Relaxed structures: In3AlP4

In In3AlP4, every P atom was replaced by N, As or Bi. Each began in the structure of In3AlP4, and the atoms and the lattice relaxed within its symmetry.

In3AlP4 (R3m), relaxed in LDA+SOC (our DFT code):
{"group": "R3m", "cell": {"a": 4.049, "c": 39.684}, "sites": [["Al", "3a", 0, 0, 0.2501], ["In", "3a", 0, 0, 0.5022], ["In", "3a", 0, 0, 0.7499], ["In", "3a", 0, 0, 0.9976], ["P", "3a", 0, 0, 0.1911], ["P", "3a", 0, 0, 0.4388], ["P", "3a", 0, 0, 0.6866], ["P", "3a", 0, 0, 0.9337]]}

In3AlP4 (R3m), relaxed in OFR2 (VASP):
{"group": "R3m", "cell": {"a": 4.083, "c": 40.077}, "sites": [["Al", "3a", 0, 0, 0.75], ["In", "3a", 0, 0, 0.0025], ["In", "3a", 0, 0, 0.2501], ["In", "3a", 0, 0, 0.4978], ["P", "3a", 0, 0, 0.0664], ["P", "3a", 0, 0, 0.3134], ["P", "3a", 0, 0, 0.5611], ["P", "3a", 0, 0, 0.8088]]}

In3AlP4 (R3m), relaxed in r2SCAN+SOC (our DFT code):
{"group": "R3m", "cell": {"a": 4.097, "c": 40.217}, "sites": [["Al", "3a", 0, 0, 0.7501], ["In", "3a", 0, 0, 0.0025], ["In", "3a", 0, 0, 0.2501], ["In", "3a", 0, 0, 0.4978], ["P", "3a", 0, 0, 0.0664], ["P", "3a", 0, 0, 0.3134], ["P", "3a", 0, 0, 0.5611], ["P", "3a", 0, 0, 0.8088]]}

In3AlN4 (R3m), relaxed in LDA+SOC (our DFT code):
{"group": "R3m", "cell": {"a": 3.383, "c": 33.459}, "sites": [["Al", "3a", 0, 0, 0.2491], ["In", "3a", 0, 0, 0.5035], ["In", "3a", 0, 0, 0.7499], ["In", "3a", 0, 0, 0.9959], ["N", "3a", 0, 0, 0.1938], ["N", "3a", 0, 0, 0.4401], ["N", "3a", 0, 0, 0.6864], ["N", "3a", 0, 0, 0.9313]]}

In3AlN4 (R3m), relaxed in optB88-vdW (CP2K):
{"group": "R3m", "cell": {"a": 3.461, "c": 34.302}, "sites": [["Al", "3a", 0, 0, 0.2489], ["In", "3a", 0, 0, 0.5037], ["In", "3a", 0, 0, 0.7499], ["In", "3a", 0, 0, 0.9957], ["N", "3a", 0, 0, 0.1943], ["N", "3a", 0, 0, 0.4403], ["N", "3a", 0, 0, 0.6864], ["N", "3a", 0, 0, 0.9309]]}

In3AlAs4 (R3m), relaxed in LDA+SOC (our DFT code):
{"group": "R3m", "cell": {"a": 4.19, "c": 41.056}, "sites": [["Al", "3a", 0, 0, 0.2502], ["As", "3a", 0, 0, 0.1909], ["As", "3a", 0, 0, 0.4388], ["As", "3a", 0, 0, 0.6866], ["As", "3a", 0, 0, 0.9339], ["In", "3a", 0, 0, 0.5021], ["In", "3a", 0, 0, 0.7499], ["In", "3a", 0, 0, 0.9976]]}

In3AlAs4 (R3m), relaxed in optB88-vdW (CP2K):
{"group": "R3m", "cell": {"a": 4.308, "c": 42.313}, "sites": [["Al", "3a", 0, 0, 0.75], ["As", "3a", 0, 0, 0.0665], ["As", "3a", 0, 0, 0.3135], ["As", "3a", 0, 0, 0.561], ["As", "3a", 0, 0, 0.8086], ["In", "3a", 0, 0, 0.0027], ["In", "3a", 0, 0, 0.2501], ["In", "3a", 0, 0, 0.4977]]}

In3AlBi4 (R3m), relaxed in LDA+SOC (our DFT code):
{"group": "R3m", "cell": {"a": 4.655, "c": 45.641}, "sites": [["Al", "3a", 0, 0, 0.2505], ["Bi", "3a", 0, 0, 0.1905], ["Bi", "3a", 0, 0, 0.4386], ["Bi", "3a", 0, 0, 0.6867], ["Bi", "3a", 0, 0, 0.9344], ["In", "3a", 0, 0, 0.5017], ["In", "3a", 0, 0, 0.7498], ["In", "3a", 0, 0, 0.9978]]}

In3AlBi4 (R3m), relaxed in OFR2 (VASP):
{"group": "R3m", "cell": {"a": 4.672, "c": 45.733}, "sites": [["Al", "3a", 0, 0, 0.7496], ["Bi", "3a", 0, 0, 0.0656], ["Bi", "3a", 0, 0, 0.3133], ["Bi", "3a", 0, 0, 0.5615], ["Bi", "3a", 0, 0, 0.8096], ["In", "3a", 0, 0, 0.0021], ["In", "3a", 0, 0, 0.2501], ["In", "3a", 0, 0, 0.4982]]}

In3AlBi4 (R3m), relaxed in r2SCAN+SOC (our DFT code):
{"group": "R3m", "cell": {"a": 4.724, "c": 46.349}, "sites": [["Al", "3a", 0, 0, 0.7496], ["Bi", "3a", 0, 0, 0.0657], ["Bi", "3a", 0, 0, 0.3133], ["Bi", "3a", 0, 0, 0.5613], ["Bi", "3a", 0, 0, 0.8093], ["In", "3a", 0, 0, 0.0023], ["In", "3a", 0, 0, 0.2502], ["In", "3a", 0, 0, 0.4981]]}

In3AlBi4 (R3m), relaxed in HISS (our DFT code):
{"group": "R3m", "cell": {"a": 4.669, "c": 45.741}, "sites": [["Al", "3a", 0, 0, 0.7499], ["Bi", "3a", 0, 0, 0.0653], ["Bi", "3a", 0, 0, 0.3132], ["Bi", "3a", 0, 0, 0.5615], ["Bi", "3a", 0, 0, 0.8098], ["In", "3a", 0, 0, 0.0019], ["In", "3a", 0, 0, 0.25], ["In", "3a", 0, 0, 0.4984]]}

In3AlAs4 (R3m), held on the lattice of In3AlP4, relaxed in r2SCAN (our DFT code):
{"group": "R3m", "cell": {"a": 4.098, "c": 40.228}, "sites": [["Al", "3a", 0, 0, 0.2505], ["As", "3a", 0, 0, 0.1915], ["As", "3a", 0, 0, 0.439], ["As", "3a", 0, 0, 0.6865], ["As", "3a", 0, 0, 0.9334], ["In", "3a", 0, 0, 0.5022], ["In", "3a", 0, 0, 0.7498], ["In", "3a", 0, 0, 0.9972]]}

In3AlAs4 (R3m), held on the lattice of In3AlP4, relaxed in LDA+SOC (our DFT code):
{"group": "R3m", "cell": {"a": 4.049, "c": 39.682}, "sites": [["Al", "3a", 0, 0, 0.2507], ["As", "3a", 0, 0, 0.1914], ["As", "3a", 0, 0, 0.4389], ["As", "3a", 0, 0, 0.6865], ["As", "3a", 0, 0, 0.9333], ["In", "3a", 0, 0, 0.5021], ["In", "3a", 0, 0, 0.7498], ["In", "3a", 0, 0, 0.9972]]}

In3AlAs4 (R3m), held on the lattice of In3AlP4, relaxed in HSE06 (our DFT code):
{"group": "R3m", "cell": {"a": 4.096, "c": 40.185}, "sites": [["Al", "3a", 0, 0, 0.7495], ["As", "3a", 0, 0, 0.0666], ["As", "3a", 0, 0, 0.3135], ["As", "3a", 0, 0, 0.561], ["As", "3a", 0, 0, 0.8086], ["In", "3a", 0, 0, 0.0028], ["In", "3a", 0, 0, 0.2502], ["In", "3a", 0, 0, 0.4978]]}

In3AlAs4 (R3m), held on the lattice of In3AlP4, relaxed in HISS (our DFT code):
{"group": "R3m", "cell": {"a": 4.073, "c": 39.949}, "sites": [["Al", "3a", 0, 0, 0.7495], ["As", "3a", 0, 0, 0.0664], ["As", "3a", 0, 0, 0.3134], ["As", "3a", 0, 0, 0.5611], ["As", "3a", 0, 0, 0.8087], ["In", "3a", 0, 0, 0.0027], ["In", "3a", 0, 0, 0.2502], ["In", "3a", 0, 0, 0.4979]]}

In3AlAs4 (R3m), held on the lattice of In3AlP4, relaxed in optB88-vdW (CP2K):
{"group": "R3m", "cell": {"a": 4.138, "c": 40.681}, "sites": [["Al", "3a", 0, 0, 0.7494], ["As", "3a", 0, 0, 0.067], ["As", "3a", 0, 0, 0.3135], ["As", "3a", 0, 0, 0.5609], ["As", "3a", 0, 0, 0.8081], ["In", "3a", 0, 0, 0.0031], ["In", "3a", 0, 0, 0.2503], ["In", "3a", 0, 0, 0.4977]]}
